Relaxed structures: InGaS2

In InGaS2, every S atom was replaced by Se or Te. Each began in the structure of InGaS2, and the atoms and the lattice relaxed within its symmetry.

InGaS2 (Pmn21), relaxed in PBEsol (VASP) (doubtful):
{"group": "Pmn2_1", "cell": {"a": 3.784, "b": 10.176, "c": 4.398}, "sites": [["Ga", "2a", 0, 0.879, 0.8678], ["In", "2a", 0, 0.6413, 0.1021], ["S", "2a", 0, 0.0932, 0.0469], ["S", "2a", 0, 0.3984, 0.9832]]}

InGaS2 (Pmn21), relaxed in LDA (GPAW):
{"group": "Pmn2_1", "cell": {"a": 3.764, "b": 10.114, "c": 4.268}, "sites": [["Ga", "2a", 0, 0.8775, 0.8694], ["In", "2a", 0, 0.6411, 0.1019], ["S", "2a", 0, 0.0957, 0.036], ["S", "2a", 0, 0.3975, 0.9927]]}

InGaSe2 (Pmn21), relaxed in LDA (GPAW):
{"group": "Pmn2_1", "cell": {"a": 3.944, "b": 10.51, "c": 4.38}, "sites": [["Ga", "2a", 0, 0.8752, 0.8786], ["In", "2a", 0, 0.6428, 0.0931], ["Se", "2a", 0, 0.0988, 0.0315], ["Se", "2a", 0, 0.3951, 0.9968]]}

InGaTe2 (Pmn21), relaxed in PBEsol (VASP):
{"group": "Pmn2_1", "cell": {"a": 4.292, "b": 11.33, "c": 4.612}, "sites": [["Ga", "2a", 0, 0.8717, 0.8894], ["In", "2a", 0, 0.6463, 0.0814], ["Te", "2a", 0, 0.1016, 0.0271], ["Te", "2a", 0, 0.3927, 0.0021]]}

InGaTe2 (Pmn21), relaxed in LDA (GPAW):
{"group": "Pmn2_1", "cell": {"a": 4.245, "b": 11.201, "c": 4.54}, "sites": [["Ga", "2a", 0, 0.8712, 0.892], ["In", "2a", 0, 0.6459, 0.0796], ["Te", "2a", 0, 0.1019, 0.0269], ["Te", "2a", 0, 0.3924, 0.0014]]}

InGaSe2 (Pmn21), held on the lattice of InGaS2, relaxed in PBEsol (VASP) (doubtful):
{"group": "Pmn2_1", "cell": {"a": 3.784, "b": 10.176, "c": 4.398}, "sites": [["Ga", "2a", 0, 0.8755, 0.8656], ["In", "2a", 0, 0.6454, 0.1038], ["Se", "2a", 0, 0.1028, 0.0081], ["Se", "2a", 0, 0.393, 0.0225]]}

InGaSe2 (Pmn21), held on the lattice of InGaS2, relaxed in LDA (GPAW):
{"group": "Pmn2_1", "cell": {"a": 3.764, "b": 10.114, "c": 4.269}, "sites": [["Ga", "2a", 0, 0.875, 0.8707], ["In", "2a", 0, 0.6446, 0.0998], ["Se", "2a", 0, 0.1043, 0.0023], ["Se", "2a", 0, 0.3924, 0.0272]]}
